Relaxed structures: ZrO2

The amount of Ta in ZrO2 was varied, by putting it in place of one Zr atom in cells of 24 and 12 atoms. In each cell the atoms and the lattice relaxed.

Ta substituting for Zr in ZrO2 (P21/c), 12.5% Ta, relaxed in PBE:
24
Lattice="-4.2532 -0.016 -5.2515 5.1883 5.2358 -0.0386 5.1534 -5.2011 -0.0418" pbc="T T T"
O -1.368 1.296 -5.171
O 3.686 1.352 -5.188
O 5.608 -0.875 -4.518
O 0.387 -0.848 -4.532
Zr -3.008 0.217 -4.151
Zr 2.153 0.22 -4.191
Zr 4.387 -2.373 -3.79
Zr 4.385 2.848 -3.785
O 0.954 -3.453 -3.476
O 0.979 1.731 -3.436
O 2.815 -1.245 -2.752
O 2.798 3.942 -2.777
O 3.29 -3.928 -2.548
O 3.385 1.233 -2.524
O 5.159 3.536 -1.893
O 5.105 -1.668 -1.837
Zr 1.668 -2.844 -1.56
Zr 1.732 2.355 -1.537
Zr 9.1 -0.195 -1.17
Ta 3.93 -0.239 -1.134
O 5.582 0.886 -0.88
O 0.476 0.903 -0.799
O 2.367 -1.295 -0.174
O 7.494 -1.33 -0.159

Ta substituting for Zr in ZrO2 (P21/c), 25% Ta, spin-polarized, relaxed in PBE:
12
Lattice="5.1502 0.0355 -0.0631 0.036 5.192 0.0061 -0.9372 -0.0002 5.283" pbc="T T T"
O 2.828 1.311 0.072
O 4.671 4.366 0.7
Zr 1.232 0.227 1.096
Zr 3.454 2.846 1.493
O 0.075 1.758 1.837
O 1.877 3.94 2.542
O 2.482 1.251 2.737
O 4.187 3.567 3.408
Zr 0.788 2.333 3.729
Ta 3.01 4.976 4.148
O -0.544 0.889 4.468
O 1.432 3.902 5.126
